Relaxed structures: HgMoIr2

In HgMoIr2, a fraction x of the Ir atoms was replaced by Ni. Every composition used one cell of 8 atoms with 4 of these sites, and the atoms and the lattice relaxed.

HgMoIr2 (P4/mmm), relaxed in SG4 (VASP):
{"group": "P4/mmm", "cell": {"a": 2.829, "c": 7.829}, "sites": [["Hg", "1a", 0, 0, 0], ["Ir", "2h", 0.5, 0.5, 0.2736], ["Mo", "1b", 0, 0, 0.5]]}

HgMoIr2 (P4/mmm), relaxed in LDA (SIESTA):
{"group": "P4/mmm", "cell": {"a": 2.81, "c": 7.652}, "sites": [["Hg", "1a", 0, 0, 0], ["Ir", "2h", 0.5, 0.5, 0.2692], ["Mo", "1b", 0, 0, 0.5]]}

Hg2Mo2NiIr3 (I4mm), relaxed in PBEsol (our DFT code):
{"group": "I4mm", "cell": {"a": 3.96, "c": 15.565}, "sites": [["Hg", "4b", 0, 0.5, 0.0024], ["Ir", "2a", 0, 0, 0.3627], ["Ir", "2a", 0, 0, 0.636], ["Ir", "2a", 0, 0, 0.8628], ["Mo", "4b", 0, 0.5, 0.2494], ["Ni", "2a", 0, 0, 0.135]]}

Hg2Mo2NiIr3 (I4mm), relaxed in SG4 (VASP):
{"group": "I4mm", "cell": {"a": 3.964, "c": 15.576}, "sites": [["Hg", "4b", 0, 0.5, 0.0024], ["Ir", "2a", 0, 0, 0.3627], ["Ir", "2a", 0, 0, 0.6361], ["Ir", "2a", 0, 0, 0.8628], ["Mo", "4b", 0, 0.5, 0.2494], ["Ni", "2a", 0, 0, 0.1348]]}

HgMoNiIr (I4/mmm), relaxed in PBEsol (our DFT code):
{"group": "I4/mmm", "cell": {"a": 3.91, "c": 15.523}, "sites": [["Hg", "4c", 0, 0.5, 0], ["Ir", "4e", 0, 0, 0.3632], ["Mo", "4d", 0, 0.5, 0.25], ["Ni", "4e", 0, 0, 0.1355]]}

HgMoNiIr (I4/mmm), relaxed in SG4 (VASP):
{"group": "I4/mmm", "cell": {"a": 3.917, "c": 15.521}, "sites": [["Hg", "4c", 0, 0.5, 0], ["Ir", "4e", 0, 0, 0.363], ["Mo", "4d", 0, 0.5, 0.25], ["Ni", "4e", 0, 0, 0.1352]]}

HgMoNiIr (I4/mmm), relaxed in HSE06 (our DFT code):
{"group": "I4/mmm", "cell": {"a": 3.923, "c": 15.528}, "sites": [["Hg", "4c", 0, 0.5, 0], ["Ir", "4e", 0, 0, 0.3618], ["Mo", "4d", 0, 0.5, 0.25], ["Ni", "4e", 0, 0, 0.134]]}

HgMoNiIr (I4/mmm), relaxed in LDA (SIESTA):
{"group": "I4/mmm", "cell": {"a": 3.876, "c": 15.178}, "sites": [["Hg", "4c", 0, 0.5, 0], ["Ir", "4e", 0, 0, 0.3654], ["Mo", "4d", 0, 0.5, 0.25], ["Ni", "4e", 0, 0, 0.1333]]}

Hg2Mo2Ni3Ir (I4mm), relaxed in PBEsol (our DFT code):
{"group": "I4mm", "cell": {"a": 3.892, "c": 15.141}, "sites": [["Hg", "4b", 0, 0.5, 0.0045], ["Ir", "2a", 0, 0, 0.8635], ["Mo", "4b", 0, 0.5, 0.2474], ["Ni", "2a", 0, 0, 0.1341], ["Ni", "2a", 0, 0, 0.3648], ["Ni", "2a", 0, 0, 0.6338]]}

Hg2Mo2Ni3Ir (I4mm), relaxed in SG4 (VASP):
{"group": "I4mm", "cell": {"a": 3.899, "c": 15.139}, "sites": [["Hg", "4b", 0, 0.5, 0.0044], ["Ir", "2a", 0, 0, 0.8633], ["Mo", "4b", 0, 0.5, 0.2475], ["Ni", "2a", 0, 0, 0.1341], ["Ni", "2a", 0, 0, 0.365], ["Ni", "2a", 0, 0, 0.6338]]}

HgMoNi2 (P4/mmm), relaxed in r2SCAN (our DFT code):
{"group": "P4/mmm", "cell": {"a": 2.747, "c": 7.457}, "sites": [["Hg", "1a", 0, 0, 0], ["Mo", "1b", 0, 0, 0.5], ["Ni", "2h", 0.5, 0.5, 0.2682]]}

HgMoNi2 (P4/mmm), relaxed in PBEsol (our DFT code):
{"group": "P4/mmm", "cell": {"a": 2.733, "c": 7.398}, "sites": [["Hg", "1a", 0, 0, 0], ["Mo", "1b", 0, 0, 0.5], ["Ni", "2h", 0.5, 0.5, 0.2675]]}

HgMoNi2 (P4/mmm), relaxed in SG4 (VASP):
{"group": "P4/mmm", "cell": {"a": 2.739, "c": 7.397}, "sites": [["Hg", "1a", 0, 0, 0], ["Mo", "1b", 0, 0, 0.5], ["Ni", "2h", 0.5, 0.5, 0.2677]]}

HgMoNi2 (P4/mmm), relaxed in HSE06 (our DFT code):
{"group": "P4/mmm", "cell": {"a": 2.735, "c": 7.451}, "sites": [["Hg", "1a", 0, 0, 0], ["Mo", "1b", 0, 0, 0.5], ["Ni", "2h", 0.5, 0.5, 0.2674]]}

HgMoNi2 (P4/mmm), relaxed in LDA (SIESTA):
{"group": "P4/mmm", "cell": {"a": 2.719, "c": 7.128}, "sites": [["Hg", "1a", 0, 0, 0], ["Mo", "1b", 0, 0, 0.5], ["Ni", "2h", 0.5, 0.5, 0.2634]]}
